Relaxed structures: Ti4Ru5Ga

Films of Ti4Ru5Ga with (110) faces were cut to different thicknesses. Each has the bulk's composition, and bare surfaces. The in-plane lattice was held at the bulk's, and all atoms relaxed.

Ti4Ru5Ga (P4/mmm), relaxed in PBEsol:
{"group": "P4/mmm", "cell": {"a": 3.046, "c": 15.071}, "sites": [["Ga", "1b", 0, 0, 0.5], ["Ru", "1c", 0.5, 0.5, 0], ["Ru", "2h", 0.5, 0.5, 0.2008], ["Ru", "2h", 0.5, 0.5, 0.401], ["Ti", "2g", 0, 0, 0.1021], ["Ti", "2g", 0, 0, 0.306]]}

The (110) surface of Ti4Ru5Ga (P4/mmm), 4.3 Å film, relaxed in r2SCAN:
20
Lattice="15.1647 0 0 0 4.3333 0 0 0 15.1542" pbc="T T F"
Ga 7.582 2.167 6.295
Ti 1.562 2.167 6.538
Ti 4.682 2.167 6.51
Ti 10.482 2.167 6.51
Ti 13.603 2.167 6.538
Ru 0 0 6.634
Ru 3.08 0 6.639
Ru 12.085 0 6.639
Ru 6.115 0 6.652
Ru 9.049 0 6.652
Ru 0 2.167 8.52
Ru 3.08 2.167 8.515
Ru 6.115 2.167 8.503
Ru 9.049 2.167 8.503
Ru 12.085 2.167 8.515
Ti 1.562 0 8.616
Ti 4.682 0 8.644
Ti 10.482 0 8.644
Ti 13.603 0 8.616
Ga 7.582 0 8.86

The (110) surface of Ti4Ru5Ga (P4/mmm), 4.3 Å film, relaxed in PBEsol:
20
Lattice="15.071 0 0 0 4.3083 0 0 0 15.1542" pbc="T T F"
Ga 7.535 2.154 6.279
Ti 1.553 2.154 6.542
Ti 4.655 2.154 6.507
Ti 10.416 2.154 6.507
Ti 13.518 2.154 6.542
Ru 0 0 6.644
Ru 3.065 0 6.649
Ru 12.006 0 6.649
Ru 6.08 0 6.661
Ru 8.991 0 6.661
Ru 0 2.154 8.51
Ru 3.065 2.154 8.505
Ru 6.08 2.154 8.493
Ru 8.991 2.154 8.493
Ru 12.006 2.154 8.505
Ti 1.553 0 8.613
Ti 4.655 0 8.648
Ti 10.416 0 8.648
Ti 13.518 0 8.613
Ga 7.535 0 8.876

The (110) surface of Ti4Ru5Ga (P4/mmm), 6.5 Å film, relaxed in r2SCAN:
30
Lattice="15.1647 0 0 0 4.3333 0 0 0 17.3083" pbc="T T F"
Ga 7.582 2.167 6.283
Ti 1.549 2.167 6.518
Ti 4.691 2.167 6.522
Ti 10.474 2.167 6.522
Ti 13.615 2.167 6.518
Ru 0 0 6.605
Ru 3.073 0 6.601
Ru 6.151 0 6.594
Ru 9.014 0 6.594
Ru 12.092 0 6.601
Ti 1.551 0 8.654
Ti 4.629 0 8.654
Ga 7.582 0 8.654
Ti 10.536 0 8.654
Ti 13.614 0 8.654
Ru 0 2.167 8.654
Ru 3.054 2.167 8.654
Ru 6.068 2.167 8.654
Ru 9.096 2.167 8.654
Ru 12.11 2.167 8.654
Ru 0 0 10.704
Ru 3.073 0 10.707
Ru 6.151 0 10.714
Ru 9.014 0 10.714
Ru 12.092 0 10.707
Ti 1.549 2.167 10.79
Ti 4.691 2.167 10.787
Ti 10.474 2.167 10.787
Ti 13.615 2.167 10.79
Ga 7.582 2.167 11.025

The (110) surface of Ti4Ru5Ga (P4/mmm), 6.5 Å film, relaxed in PBEsol:
30
Lattice="15.071 0 0 0 4.3083 0 0 0 17.3083" pbc="T T F"
Ga 7.535 2.154 6.267
Ti 1.54 2.154 6.528
Ti 4.664 2.154 6.528
Ti 10.406 2.154 6.528
Ti 13.53 2.154 6.528
Ru 0 0 6.62
Ru 3.056 0 6.616
Ru 6.109 0 6.604
Ru 8.961 0 6.604
Ru 12.015 0 6.616
Ti 1.542 0 8.654
Ti 4.597 0 8.654
Ga 7.535 0 8.654
Ti 10.474 0 8.654
Ti 13.529 0 8.654
Ru 0 2.154 8.654
Ru 3.036 2.154 8.654
Ru 6.032 2.154 8.654
Ru 9.039 2.154 8.654
Ru 12.035 2.154 8.654
Ru 0 0 10.689
Ru 3.056 0 10.693
Ru 6.109 0 10.705
Ru 8.961 0 10.705
Ru 12.015 0 10.693
Ti 1.54 2.154 10.78
Ti 4.664 2.154 10.781
Ti 10.406 2.154 10.781
Ti 13.53 2.154 10.78
Ga 7.535 2.154 11.042

The (110) surface of Ti4Ru5Ga (P4/mmm), 8.6 Å film, relaxed in r2SCAN:
40
Lattice="15.1647 0 0 0 4.3333 0 0 0 19.4625" pbc="T T F"
Ga 7.582 2.167 6.313
Ti 1.56 2.167 6.514
Ti 4.692 2.167 6.498
Ti 10.473 2.167 6.498
Ti 13.604 2.167 6.514
Ru 0 0 6.618
Ru 3.077 0 6.604
Ru 6.145 0 6.606
Ru 9.019 0 6.606
Ru 12.088 0 6.604
Ti 1.551 0 8.624
Ti 4.646 0 8.621
Ti 10.519 0 8.621
Ti 13.614 0 8.624
Ru 3.05 2.167 8.642
Ru 6.076 2.167 8.649
Ru 9.088 2.167 8.649
Ru 12.115 2.167 8.642
Ga 7.582 0 8.693
Ru 0 2.167 8.653
Ru 0 0 10.81
Ru 3.05 0 10.821
Ru 6.076 0 10.813
Ru 9.088 0 10.813
Ru 12.115 0 10.821
Ti 1.551 2.167 10.838
Ti 4.646 2.167 10.842
Ga 7.582 2.167 10.769
Ti 10.519 2.167 10.842
Ti 13.614 2.167 10.838
Ru 0 2.167 12.844
Ti 1.56 0 12.949
Ti 13.604 0 12.949
Ru 3.077 2.167 12.858
Ru 6.145 2.167 12.856
Ru 9.019 2.167 12.856
Ru 12.088 2.167 12.858
Ti 4.692 0 12.965
Ti 10.473 0 12.965
Ga 7.582 0 13.149

The (110) surface of Ti4Ru5Ga (P4/mmm), 8.6 Å film, relaxed in PBEsol:
40
Lattice="15.071 0 0 0 4.3083 0 0 0 19.4625" pbc="T T F"
Ga 7.535 2.154 6.302
Ti 1.551 2.154 6.529
Ti 4.661 2.154 6.508
Ti 10.41 2.154 6.508
Ti 13.52 2.154 6.529
Ru 0 0 6.64
Ru 3.059 0 6.627
Ru 6.104 0 6.623
Ru 8.967 0 6.623
Ru 12.012 0 6.627
Ti 1.54 0 8.631
Ti 4.613 0 8.629
Ti 10.458 0 8.629
Ti 13.531 0 8.631
Ru 3.032 2.154 8.647
Ru 6.039 2.154 8.649
Ru 9.032 2.154 8.649
Ru 12.039 2.154 8.647
Ga 7.535 0 8.699
Ru 0 2.154 8.661
Ru 0 0 10.802
Ru 3.032 0 10.815
Ru 6.039 0 10.814
Ru 9.032 0 10.814
Ru 12.039 0 10.815
Ti 1.54 2.154 10.831
Ti 4.613 2.154 10.834
Ga 7.535 2.154 10.763
Ti 10.458 2.154 10.834
Ti 13.531 2.154 10.831
Ru 0 2.154 12.823
Ru 3.059 2.154 12.836
Ru 6.104 2.154 12.839
Ru 8.967 2.154 12.839
Ru 12.012 2.154 12.836
Ti 1.551 0 12.933
Ti 13.52 0 12.933
Ti 4.661 0 12.955
Ti 10.41 0 12.955
Ga 7.535 0 13.16
